Computed properties of MgCdSn4O6 (P3m1)

This crystal was built from MgCdZn4O6 (P3m1; itself made from ZnO by substitution) by replacing Zn by Sn.

We optimised the atoms and lattice with plane-wave PBE in VASP, keeping the symmetry. For comparison we relaxed it with the machine-learned potential CHGNet 0.3.0.

Computing times, on virtual CPUs of a shared server
Method | k-points | One run
PBE (VASP) | 10×10×2 | 2.5 min on 6 CPUs
CHGNet 0.3.0 | n/a | under 1 s on 1 CPU
One run is the wall time to compute the 12-atom cell from scratch, at fixed geometry with those k-points, plus any analysis of its bands, orbitals and charges, which differs between methods.

An atom moved by 0.9 Å as the cell relaxed, so its bonds may not be those that it was built with. The cell's proportions changed by 28% as it relaxed. A machine-learned potential finds that this structure, once disturbed, distorts and gains at least 167 meV per atom. The density of states is a broadened average over interpolated bands, and can be 20% or more from the value at the Fermi level itself.

Property | PBE | CHGNet 0.3.0
Formation energy (eV/atom) | −1.169 | n/a
Volume per atom (Å³) | 18.76 | 18.30
Density of states within 0.4 eV of E_F (states/eV per atom) | 0.20 | n/a

It has no band gap in PBE, and the states at the Fermi level are mainly O p and Sn p.

At 0 K, CHGNet 0.3.0 finds a vibration that is very soft or unstable.

data_MgCdSn4O6
_symmetry_space_group_name_H-M 'P3m1'
_symmetry_Int_Tables_number 156
_cell_length_a 3.462
_cell_length_b 3.462
_cell_length_c 21.697
_cell_angle_alpha 90
_cell_angle_beta 90
_cell_angle_gamma 120
loop_
_atom_site_label
_atom_site_fract_x
_atom_site_fract_y
_atom_site_fract_z
O1 0.3333 0.6667 0.6683
O2 0.6667 0.3333 0.8679
O3 0.3333 0.6667 0.3601
O4 0.6667 0.3333 0.5628
O5 0.3333 0.6667 0.0662
O6 0.6667 0.3333 0.2142
Mg1 0.6667 0.3333 0.6597
Sn1 0.3333 0.6667 0.8212
Sn2 0.6667 0.3333 0.0125
Sn3 0.3333 0.6667 0.5182
Sn4 0.6667 0.3333 0.318
Cd1 0.3333 0.6667 0.1702